Computed properties of Ti3C2N (I4/mmm)

This crystal was built from Zr3C2N (I4/mmm) by replacing Zr by Ti.

r2SCAN: meta-GGA DFT (our DFT code), gave the structure
HSE06: hybrid DFT (our DFT code), relaxed for itself

Computing times, on virtual CPUs of a shared AMD EPYC server
Method | k-points | One run
r2SCAN (our DFT code) | 11×11×11 | 32 s on 1 CPU
r2SCAN+rVV10+SOC (our DFT code) | 11×11×11 | 51 s on 1 CPU
r2SCAN-L (VASP) | 11×11×11 | not given
HSE06 (our DFT code) | 9×9×9 | 28 s on 4 CPUs
HISS (our DFT code) | 9×9×9 | 28 s on 4 CPUs
One run is the wall time to compute the 6-atom cell from scratch, at fixed geometry with those k-points, plus any analysis of its bands, orbitals and charges, which differs between methods.

The formation energy's elemental references include diamond-cubic C. The plasma energy is the unscreened one, from the bands' slopes on the Fermi surface, which was sampled on a fine grid of its own, and not on the k-mesh. It is not the plasmon's energy, which is shifted by transitions between bands. Among metals that have been measured, Drude fits to optical data mostly come within 10% of such values for simple and noble metals. They are up to about 40% lower for transition metals and their compounds, and lower still for strongly correlated ones. The mean over directions is a root mean square. The resistivity is only the part that phonons cause in a perfect, ordered crystal, by the Boltzmann equation with harmonic phonons and no thermal expansion. In tests, half of 74 compounds measured 1.1 to 2 times r2SCAN's value, or 1.2 to 2.1 times PBEsol's, in part from their defects. A quarter measured more, carbides often several times as much, and a few about a third less than was computed. The mean over directions is the inverse of the mean conductivity, and is near a polycrystal's value. HSE06 tends to make a metal's bands too wide and its moments too large, so a GGA is often nearer to measurement.

data_Ti3C2N
_symmetry_space_group_name_H-M 'I4/mmm'
_symmetry_Int_Tables_number 139
_cell_length_a 3.036
_cell_length_b 3.036
_cell_length_c 12.883
_cell_angle_alpha 90
_cell_angle_beta 90
_cell_angle_gamma 90
loop_
_atom_site_label
_atom_site_fract_x
_atom_site_fract_y
_atom_site_fract_z
C1 0 0 0.1655
N1 0 0 0.5
Ti1 0 0 0
Ti2 0 0 0.3336

Method | Formation energy (eV/atom) | Volume per atom (Å³) | Resistivity from phonons at 300 K (mean over directions), in μΩ cm | Drude plasma energy (mean over directions), in eV
r2SCAN | −1.378 | 9.90 | 14.5 | 5.32
HSE06 | −1.336 | 9.73 | n/a | n/a

It has no band gap in r2SCAN, and the states at the Fermi level are mainly Ti d. It has none in HSE06 or HISS either.

At 0 K, r2SCAN finds no imaginary vibration in a supercell of 384 atoms.